Relaxed structures: Sr2Au2Sb

Films of Sr2Au2Sb were cut with (010) or (100) faces. Each has the bulk's composition, and bare surfaces. Indices refer to the conventional cell of the ordered crystal (Immm). The in-plane lattice was held at the bulk's, and all atoms relaxed.

Sr2Au2Sb (Immm), relaxed in r2SCAN+SOC (our DFT code):
{"group": "Immm", "cell": {"a": 4.606, "b": 6.679, "c": 8.907}, "sites": [["Au", "4g", 0, 0.2938, 0], ["Sb", "2b", 0, 0.5, 0.5], ["Sr", "4i", 0, 0, 0.291]]}

Sr2Au2Sb (Immm), relaxed in BLYP (SIESTA):
{"group": "Immm", "cell": {"a": 4.779, "b": 7.179, "c": 8.872}, "sites": [["Au", "4g", 0, 0.2997, 0], ["Sb", "2b", 0, 0.5, 0.5], ["Sr", "4i", 0, 0, 0.2832]]}

The (010) surface of Sr2Au2Sb (Immm), 9.9 Å film, relaxed in r2SCAN (our DFT code):
15
Lattice="8.8184 0 0 0 4.6503 0 0 0 22.3472" pbc="T T F"
Au 0 0 6.403
Sr 1.946 2.325 7.672
Sr 6.873 2.325 7.672
Sb 4.409 0 8.13
Au 0 0 9.212
Au 4.409 2.325 9.81
Sr 2.55 0 11.174
Sr 6.268 0 11.174
Sb 0 2.325 11.174
Au 4.409 2.325 12.537
Au 0 0 13.135
Sb 4.409 0 14.217
Sr 1.946 2.325 14.675
Sr 6.873 2.325 14.675
Au 0 0 15.944

The (010) surface of Sr2Au2Sb (Immm), 9.9 Å film, relaxed in PBEsol (our DFT code):
15
Lattice="8.8741 0 0 0 4.5494 0 0 0 22.3472" pbc="T T F"
Au 0 0 6.526
Sr 1.949 2.275 7.736
Sr 6.925 2.275 7.736
Sb 4.437 0 8.15
Au 0 0 9.291
Au 4.437 2.275 9.813
Sr 2.599 0 11.174
Sr 6.275 0 11.174
Sb 0 2.275 11.174
Au 4.437 2.275 12.534
Au 0 0 13.056
Sb 4.437 0 14.197
Sr 1.949 2.275 14.611
Sr 6.925 2.275 14.611
Au 0 0 15.821

The (010) surface of Sr2Au2Sb (Immm), 9.9 Å film, relaxed in r2SCAN+SOC (our DFT code):
15
Lattice="8.9092 0 0 0 4.6062 0 0 0 22.3472" pbc="T T F"
Au 0 0 6.468
Sr 1.962 2.303 7.687
Sr 6.947 2.303 7.687
Sb 4.455 0 8.137
Au 0 0 9.241
Au 4.455 2.303 9.811
Sr 2.594 0 11.174
Sr 6.315 0 11.174
Sb 0 2.303 11.174
Au 4.455 2.303 12.537
Au 0 0 13.106
Sb 4.455 0 14.21
Sr 1.962 2.303 14.66
Sr 6.947 2.303 14.66
Au 0 0 15.879

The (010) surface of Sr2Au2Sb (Immm), 9.9 Å film, relaxed in BLYP (SIESTA):
15
Lattice="8.8706 0 0 0 4.7796 0 0 0 22.3472" pbc="T T F"
Au 0 0 6.093
Sr 1.976 2.39 7.53
Sr 6.895 2.39 7.53
Sb 4.435 0 7.944
Au 0 0 9.048
Au 4.435 2.39 9.782
Sr 2.525 0 11.174
Sr 6.346 0 11.174
Sb 0 2.39 11.174
Au 4.435 2.39 12.566
Au 0 0 13.299
Sb 4.435 0 14.403
Sr 1.976 2.39 14.817
Sr 6.895 2.39 14.817
Au 0 0 16.254

The (100) surface of Sr2Au2Sb (Immm), 11.4 Å film, relaxed in r2SCAN (our DFT code):
25
Lattice="6.7279 0 0 0 8.8184 0 0 0 22.0986" pbc="T T F"
Au 1.351 4.409 6.342
Au 5.377 4.409 6.342
Sb 0 0 6.436
Sr 3.364 2.047 6.458
Sr 3.364 6.771 6.458
Au 1.977 0 8.545
Au 4.751 0 8.545
Sr 0 2.545 8.708
Sr 0 6.273 8.708
Sb 3.364 4.409 8.984
Sb 0 0 11.049
Sr 3.364 1.72 11.049
Au 1.356 4.409 11.049
Au 5.372 4.409 11.049
Sr 3.364 7.098 11.049
Sb 3.364 4.409 13.114
Sr 0 2.545 13.39
Sr 0 6.273 13.39
Au 1.977 0 13.554
Au 4.751 0 13.554
Sr 3.364 2.047 15.641
Sr 3.364 6.771 15.641
Sb 0 0 15.663
Au 1.351 4.409 15.757
Au 5.377 4.409 15.757

The (100) surface of Sr2Au2Sb (Immm), 11.4 Å film, relaxed in PBEsol (our DFT code):
25
Lattice="6.5896 0 0 0 8.8741 0 0 0 22.0986" pbc="T T F"
Sb 0 0 6.512
Sr 3.295 2.023 6.524
Au 1.348 4.437 6.496
Au 5.242 4.437 6.496
Sr 3.295 6.851 6.524
Au 1.922 0 8.604
Au 4.668 0 8.604
Sr 0 2.579 8.759
Sr 0 6.295 8.759
Sb 3.295 4.437 8.966
Sb 0 0 11.049
Sr 3.295 1.742 11.049
Au 1.352 4.437 11.049
Au 5.238 4.437 11.049
Sr 3.295 7.132 11.049
Sb 3.295 4.437 13.133
Sr 0 2.579 13.34
Sr 0 6.295 13.34
Au 1.922 0 13.495
Au 4.668 0 13.495
Sb 0 0 15.587
Sr 3.295 2.023 15.575
Au 1.348 4.437 15.603
Au 5.242 4.437 15.603
Sr 3.295 6.851 15.575

The (100) surface of Sr2Au2Sb (Immm), 11.4 Å film, relaxed in r2SCAN+SOC (our DFT code):
25
Lattice="6.6779 0 0 0 8.9092 0 0 0 22.0986" pbc="T T F"
Au 1.34 4.455 6.393
Au 5.338 4.455 6.393
Sb 0 0 6.477
Sr 3.339 2.069 6.482
Sr 3.339 6.84 6.482
Au 1.965 0 8.549
Au 4.712 0 8.549
Sr 0 2.58 8.732
Sr 0 6.329 8.732
Sb 3.339 4.455 8.997
Sb 0 0 11.049
Sr 3.339 1.734 11.049
Au 1.349 4.455 11.049
Au 5.329 4.455 11.049
Sr 3.339 7.175 11.049
Sb 3.339 4.455 13.101
Sr 0 2.58 13.366
Sr 0 6.329 13.366
Au 1.965 0 13.55
Au 4.712 0 13.55
Sb 0 0 15.622
Sr 3.339 2.069 15.616
Sr 3.339 6.84 15.616
Au 1.34 4.455 15.706
Au 5.338 4.455 15.706

The (100) surface of Sr2Au2Sb (Immm), 11.4 Å film, relaxed in BLYP (SIESTA):
25
Lattice="7.1822 0 0 0 8.8706 0 0 0 22.0986" pbc="T T F"
Au 1.404 4.435 6.099
Au 5.778 4.435 6.099
Sb 0 0 6.309
Sr 3.591 2.186 6.427
Sr 3.591 6.684 6.427
Au 2.161 0 8.465
Au 5.021 0 8.465
Sr 0 2.505 8.627
Sr 0 6.366 8.627
Sb 3.591 4.435 8.932
Sb 0 0 11.049
Sr 3.591 1.809 11.049
Au 1.402 4.435 11.049
Au 5.78 4.435 11.049
Sr 3.591 7.062 11.049
Sb 3.591 4.435 13.167
Sr 0 2.505 13.472
Sr 0 6.366 13.472
Au 2.161 0 13.634
Au 5.021 0 13.634
Sr 3.591 2.186 15.672
Sr 3.591 6.684 15.672
Sb 0 0 15.789
Au 1.404 4.435 16
Au 5.778 4.435 16
